Tetragonal HgGeSeTe from first principles

HgGeSeTe was built from PbSnSeTe (P4/mmm; itself made from PbSnTe2 by substitution) by replacing Pb by Hg, then replacing Sn by Ge.

PBEsol: plane-wave DFT (Quantum ESPRESSO), gave the structure
PET-OMat-S: machine-learned potential, relaxed for itself

Computing times, on virtual CPUs of a shared server
Method | k-points | One run
PBEsol (Quantum ESPRESSO) | 10×10×7 | 92 s on 4 CPUs
r2SCAN (VASP) | 10×10×7 | not given
PET-OMat-S | n/a | under 1 s on 1 CPU
One run is the wall time to compute the 4-atom cell from scratch, at fixed geometry with those k-points, plus any analysis of its bands, orbitals and charges, which differs between methods.

A machine-learned potential finds that this structure, once disturbed, distorts and gains at least 81 meV per atom. The density of states is a broadened average over interpolated bands, and can be 20% or more from the value at the Fermi level itself. The Fermi velocity is from interpolated bands, which at times puts it 10 to 20% too low.

The crystal is tetragonal (P4/mmm). Its primitive cell in JSON:
{"lattice_angstrom": [[2.8808, 0.0, 2.8808], [2.8808, 0.0, -2.8808], [0.0, 5.9179, 0.0]], "species": ["Se", "Ge", "Te", "Hg"], "fractional": [[0.0, 0.0, 0.5], [0.5, 0.5, 0.5], [0.5, 0.5, 0.0], [0.0, 0.0, 0.0]]}

Property | PBEsol | PET-OMat-S
Formation energy (eV/atom) | −0.080 | −0.044
Volume per atom (Å³) | 24.56 | 26.29
Bulk modulus (GPa) | n/a | 53
Density of states at E_F (states/eV per atom) | 0.32 | n/a
Shear modulus (GPa) | n/a | 23
Debye temperature from elasticity (K) | n/a | 194
Highest phonon at Γ (cm⁻¹) | n/a | 118
Mean Fermi velocity (10⁵ m/s) | 6.3 | n/a

It has no band gap in PBEsol.

At 0 K, local-orbital LDA in the program CP2K finds it unstable, with imaginary vibration at the zone centre (down to 126i cm⁻¹).